Relaxed structures: Sn4S3Se2Te3

One point defect at a time was put into Sn4S3Se2Te3: S vacancy (site 1 of 3); Se vacancy (site 2 of 2); Sn vacancy (site 2 of 4). The perfect cell has 36 atoms. Its lattice was held, and the atoms relaxed.

A neutral S vacancy (site 1 of 3) in Sn4S3Se2Te3 (P3m1), 36-atom cell, relaxed in r2SCAN+D3(BJ) (doubtful: a reported test of magnetic order or of stability may not show what is said of it):
35
Lattice="5.7955 -3.346 0 0 6.6921 0 0 0 25.2077" pbc="T T T"
Te 1.932 2.153 0.339
Sn 3.792 -2.159 2.283
Sn 0.072 4.533 2.283
Sn 1.932 0.876 3.071
S 5.654 -1.053 3.648
S 4.006 2.293 3.648
S 0.057 0.063 6.305
S 3.807 0.063 6.305
S 1.932 3.452 6.287
Sn 0.012 2.3 7.687
Sn 3.852 2.3 7.687
Sn 1.932 -1.033 7.771
Te 3.895 -2.18 9.518
Te 1.932 1.219 9.547
Te 5.765 1.166 9.518
S 0.002 0.012 12.593
S 3.862 0.012 12.593
S 1.932 3.367 12.595
Sn 3.863 -2.217 14.006
Sn 1.932 1.126 14.004
Sn 0.001 4.475 14.006
Se 0 2.239 15.547
Se 3.864 2.239 15.547
Se 1.932 -1.103 15.555
Se 1.932 3.283 18.441
Se 3.883 -0.027 18.459
Se 5.776 3.319 18.459
Sn 0.001 2.2 20.039
Sn 3.863 2.2 20.039
Sn 1.932 5.528 19.981
Te 1.932 1.059 21.845
Te 0.038 4.442 21.863
Te 3.826 4.442 21.863
Te 5.613 -2.99 25.198
Te 4.047 0.356 25.198

A neutral S vacancy (site 1 of 3) in Sn4S3Se2Te3 (P3m1), 36-atom cell, relaxed in rVV10 (doubtful: a reported test of magnetic order or of stability may not show what is said of it):
35
Lattice="5.9227 -3.4195 0 0 6.8389 0 0 0 24.8057" pbc="T T T"
Te 1.974 2.394 0.266
Sn 3.858 -2.035 2.291
Sn 0.091 4.804 2.291
Sn 1.974 1.042 3.083
S 5.786 -0.908 3.639
S 4.085 2.512 3.639
S 0.106 0.165 6.108
S 3.843 0.165 6.108
S 1.974 3.687 6.094
Sn 0.017 2.462 7.497
Sn 3.932 2.462 7.497
Sn 1.974 -0.945 7.655
Te 4.011 -2.157 9.44
Te 5.86 1.262 9.44
Te 1.974 1.365 9.473
S 3.942 -0.057 12.335
S 1.974 3.388 12.343
S 0.007 6.782 12.335
Sn 1.974 1.076 13.794
Sn 0.003 4.503 13.797
Sn 3.946 4.503 13.797
Se 0 2.204 15.381
Se 3.949 2.204 15.381
Se 1.974 5.632 15.402
Se 1.974 3.111 18.043
Se 4.01 -0.198 18.071
Se 5.861 3.221 18.071
Sn 1.974 5.451 19.51
Sn 0.003 2.06 19.748
Sn 3.946 2.06 19.748
Te 1.974 0.802 21.594
Te 0.135 4.405 21.644
Te 3.814 4.405 21.644
Te 5.719 -2.859 24.748
Te 4.152 0.561 24.748

A neutral Se vacancy (site 2 of 2) in Sn4S3Se2Te3 (P3m1), 36-atom cell, relaxed in r2SCAN+D3(BJ) (doubtful: a reported test of magnetic order or of stability may not show what is said of it):
35
Lattice="5.7955 -3.346 0 0 6.6921 0 0 0 25.2077" pbc="T T T"
Te 5.782 -3.254 0.298
Te 3.872 0.122 0.339
Te 1.897 3.468 0.339
Sn 3.857 -2.128 2.144
Sn 1.912 1.218 2.144
Sn 5.782 1.225 2.18
S 1.922 -1.003 3.556
S 5.782 -1.038 3.558
S 3.847 2.343 3.556
S 5.782 -3.305 6.326
S 3.853 0.044 6.323
S 1.916 3.39 6.323
Sn 1.918 -1.075 7.733
Sn 5.782 -1.074 7.734
Sn 3.851 2.271 7.733
Te 3.849 -2.196 9.556
Te 1.921 1.15 9.556
Te 5.782 1.15 9.561
S 3.854 -0.057 12.699
S 1.915 3.289 12.699
S 5.782 3.329 12.673
Sn 1.919 1.061 14.106
Sn 5.782 1.093 14.079
Sn 3.85 4.407 14.106
Se 3.881 2.189 15.643
Se 1.888 5.535 15.643
Se 5.782 -1.176 15.667
Se 3.682 0.064 18.461
Se 2.088 3.41 18.461
Sn 5.782 -1.463 19.084
Sn 1.795 -1.019 20.062
Sn 3.974 2.327 20.062
Te 5.782 -0.216 21.85
Te 3.628 -1.952 22.282
Te 2.141 1.394 22.282

A neutral Se vacancy (site 2 of 2) in Sn4S3Se2Te3 (P3m1), 36-atom cell, relaxed in rVV10 (doubtful: a reported test of magnetic order or of stability may not show what is said of it):
35
Lattice="5.9227 -3.4195 0 0 6.8389 0 0 0 24.8057" pbc="T T T"
Te 5.909 -3.389 0.144
Te 4.068 0.228 0.19
Te 1.828 3.647 0.19
Sn 3.94 -2.145 2.057
Sn 1.956 1.274 2.057
Sn 5.909 1.286 2.297
S 5.909 -1.078 3.551
S 2.009 -0.961 3.556
S 3.887 2.458 3.556
S 5.909 -3.347 6.13
S 3.947 0.087 6.125
S 1.949 3.506 6.125
Sn 1.958 -1.063 7.565
Sn 5.909 -1.057 7.576
Sn 3.938 2.356 7.565
Te 3.924 -2.218 9.482
Te 1.972 1.201 9.482
Te 5.909 1.211 9.497
S 5.909 -3.404 12.411
S 3.94 -0.06 12.441
S 1.956 3.36 12.441
Sn 5.909 1.169 13.843
Sn 1.985 1.079 13.899
Sn 3.911 4.498 13.899
Se 5.909 -1.186 15.475
Se 3.983 2.243 15.5
Se 1.913 5.662 15.5
Se 3.747 0.028 18.205
Se 2.149 3.448 18.205
Sn 5.909 -1.678 18.442
Sn 4.066 2.332 19.867
Sn 1.83 5.752 19.867
Te 5.909 -0.46 21.35
Te 3.704 -2.08 22.144
Te 2.192 1.339 22.144

A neutral Sn vacancy (site 2 of 4) in Sn4S3Se2Te3 (P3m1), 36-atom cell, relaxed in r2SCAN+D3(BJ) (doubtful: a reported test of magnetic order or of stability may not show what is said of it):
35
Lattice="5.7955 -3.346 0 0 6.6921 0 0 0 25.2077" pbc="T T T"
Te 5.146 -0.425 0.114
Sn 0.24 0.145 2.644
Sn 2.2 3.539 2.644
S 2.277 1.231 3.37
S 4.132 -2.078 3.621
S 0.275 4.626 3.621
S 0.281 0.17 6.371
S 4.132 0.161 6.363
S 2.199 3.492 6.371
Sn 2.205 -0.948 7.767
Sn 0.268 2.391 7.778
Sn 4.129 2.384 7.767
Te 4.126 -2.073 9.586
Te 2.201 1.276 9.599
Te 0.268 4.629 9.586
S 0.243 0.175 12.638
S 4.106 0.176 12.638
S 2.175 3.522 12.638
Sn 4.106 -2.055 14.048
Sn 2.174 1.291 14.048
Sn 0.242 4.637 14.048
Se 2.174 -0.939 15.592
Se 0.241 2.407 15.589
Se 4.106 2.406 15.592
Se 0.24 0.195 18.466
Se 4.113 0.172 18.479
Se 2.156 3.515 18.466
Sn 2.166 -0.933 20.02
Sn 4.096 2.411 20.02
Sn 0.253 2.4 20.063
Te 4.096 -2.073 21.854
Te 2.205 1.273 21.887
Te 0.253 4.655 21.854
Te 5.744 -3.114 25.094
Te 1.979 3.748 25.094

A neutral Sn vacancy (site 2 of 4) in Sn4S3Se2Te3 (P3m1), 36-atom cell, relaxed in rVV10 (doubtful: a reported test of magnetic order or of stability may not show what is said of it):
35
Lattice="5.9227 -3.4195 0 0 6.8389 0 0 0 24.8057" pbc="T T T"
Te 5.282 -0.447 0.156
Sn 0.296 0.117 2.651
Sn 2.3 3.589 2.651
S 2.407 1.212 3.341
S 4.273 -2.125 3.633
S 0.307 4.685 3.633
S 0.317 0.164 6.213
S 4.246 0.151 6.191
S 2.27 3.547 6.213
Sn 2.276 -0.976 7.626
Sn 0.29 2.435 7.645
Sn 4.237 2.42 7.626
Te 4.224 -2.128 9.52
Te 2.262 1.296 9.538
Te 0.286 4.729 9.52
S 0.23 0.189 12.375
S 4.179 0.189 12.374
S 2.205 3.61 12.375
Sn 4.178 -2.089 13.833
Sn 2.204 1.33 13.832
Sn 0.229 4.749 13.833
Se 2.203 -0.948 15.424
Se 0.225 2.472 15.415
Se 4.176 2.47 15.424
Se 0.209 0.239 18.042
Se 2.152 3.603 18.042
Se 4.19 0.183 18.06
Sn 2.172 -0.932 19.615
Sn 4.147 2.488 19.615
Sn 0.232 2.468 19.739
Te 4.119 -2.115 21.583
Te 2.276 1.288 21.632
Te 0.222 4.813 21.583
Te 5.87 -3.195 24.639
Te 2.033 3.837 24.639
